Relaxed structures: CuGe2Zn3O6

Hydrostatic pressure was applied to CuGe2Zn3O6. The atoms and the lattice relaxed at each pressure.

CuGe2Zn3O6 (P4mm), at 1.5 GPa, relaxed in rev-vdW-DF2 (VASP):
{"group": "P4mm", "cell": {"a": 3.85, "c": 10.914}, "sites": [["Cu", "1b", 0.5, 0.5, 0.0128], ["Ge", "1a", 0, 0, 0.4111], ["Ge", "1b", 0.5, 0.5, 0.2437], ["O", "2c", 0, 0.5, 0.3321], ["O", "2c", 0, 0.5, 0.697], ["O", "2c", 0, 0.5, 0.9803], ["Zn", "1a", 0, 0, 0.6409], ["Zn", "1a", 0, 0, 0.9321], ["Zn", "1b", 0.5, 0.5, 0.7406]]}

CuGe2Zn3O6 (P4mm), at 3 GPa, relaxed in rev-vdW-DF2 (VASP):
{"group": "P4mm", "cell": {"a": 3.835, "c": 10.767}, "sites": [["Cu", "1b", 0.5, 0.5, 0.0127], ["Ge", "1a", 0, 0, 0.4114], ["Ge", "1b", 0.5, 0.5, 0.2428], ["O", "2c", 0, 0.5, 0.332], ["O", "2c", 0, 0.5, 0.6982], ["O", "2c", 0, 0.5, 0.9798], ["Zn", "1a", 0, 0, 0.6408], ["Zn", "1a", 0, 0, 0.9287], ["Zn", "1b", 0.5, 0.5, 0.7438]]}

CuGe2Zn3O6 (P4mm), at 6 GPa, relaxed in rev-vdW-DF2 (VASP):
{"group": "P4mm", "cell": {"a": 3.81, "c": 10.541}, "sites": [["Cu", "1b", 0.5, 0.5, 0.0127], ["Ge", "1a", 0, 0, 0.4116], ["Ge", "1b", 0.5, 0.5, 0.2416], ["O", "2c", 0, 0.5, 0.3319], ["O", "2c", 0, 0.5, 0.6997], ["O", "2c", 0, 0.5, 0.9793], ["Zn", "1a", 0, 0, 0.6403], ["Zn", "1a", 0, 0, 0.9234], ["Zn", "1b", 0.5, 0.5, 0.7484]]}
